Relaxed structures: Ni4Au

Hydrostatic pressure was applied to Ni4Au. The atoms and the lattice relaxed at each pressure.

Ni4Au (R-3m), spin-polarized, relaxed in r2SCAN:
{"group": "R-3m", "cell": {"a": 2.62, "c": 30.952}, "sites": [["Au", "3a", 0, 0, 0], ["Ni", "6c", 0, 0, 0.1979], ["Ni", "6c", 0, 0, 0.4072]]}

Ni4Au (R-3m), spin-polarized, relaxed in PBEsol:
{"group": "R-3m", "cell": {"a": 2.605, "c": 30.688}, "sites": [["Au", "3a", 0, 0, 0], ["Ni", "6c", 0, 0, 0.1979], ["Ni", "6c", 0, 0, 0.4068]]}

Ni4Au (R-3m), at 2 GPa, spin-polarized, relaxed in r2SCAN:
{"group": "R-3m", "cell": {"a": 2.612, "c": 30.829}, "sites": [["Au", "3a", 0, 0, 0], ["Ni", "6c", 0, 0, 0.1979], ["Ni", "6c", 0, 0, 0.4072]]}

Ni4Au (R-3m), at 2 GPa, spin-polarized, relaxed in PBEsol:
{"group": "R-3m", "cell": {"a": 2.598, "c": 30.58}, "sites": [["Au", "3a", 0, 0, 0], ["Ni", "6c", 0, 0, 0.1979], ["Ni", "6c", 0, 0, 0.4068]]}

Ni4Au (R-3m), at 4 GPa, spin-polarized, relaxed in r2SCAN:
{"group": "R-3m", "cell": {"a": 2.604, "c": 30.709}, "sites": [["Au", "3a", 0, 0, 0], ["Ni", "6c", 0, 0, 0.1979], ["Ni", "6c", 0, 0, 0.4071]]}

Ni4Au (R-3m), at 4 GPa, spin-polarized, relaxed in PBEsol:
{"group": "R-3m", "cell": {"a": 2.59, "c": 30.475}, "sites": [["Au", "3a", 0, 0, 0], ["Ni", "6c", 0, 0, 0.1979], ["Ni", "6c", 0, 0, 0.4067]]}

Ni4Au (R-3m), at 6 GPa, spin-polarized, relaxed in r2SCAN:
{"group": "R-3m", "cell": {"a": 2.597, "c": 30.597}, "sites": [["Au", "3a", 0, 0, 0], ["Ni", "6c", 0, 0, 0.1979], ["Ni", "6c", 0, 0, 0.407]]}

Ni4Au (R-3m), at 6 GPa, spin-polarized, relaxed in PBEsol:
{"group": "R-3m", "cell": {"a": 2.583, "c": 30.376}, "sites": [["Au", "3a", 0, 0, 0], ["Ni", "6c", 0, 0, 0.1979], ["Ni", "6c", 0, 0, 0.4067]]}

Ni4Au (R-3m), at 8 GPa, spin-polarized, relaxed in r2SCAN:
{"group": "R-3m", "cell": {"a": 2.59, "c": 30.491}, "sites": [["Au", "3a", 0, 0, 0], ["Ni", "6c", 0, 0, 0.1979], ["Ni", "6c", 0, 0, 0.407]]}

Ni4Au (R-3m), at 8 GPa, spin-polarized, relaxed in PBEsol:
{"group": "R-3m", "cell": {"a": 2.577, "c": 30.28}, "sites": [["Au", "3a", 0, 0, 0], ["Ni", "6c", 0, 0, 0.1979], ["Ni", "6c", 0, 0, 0.4067]]}
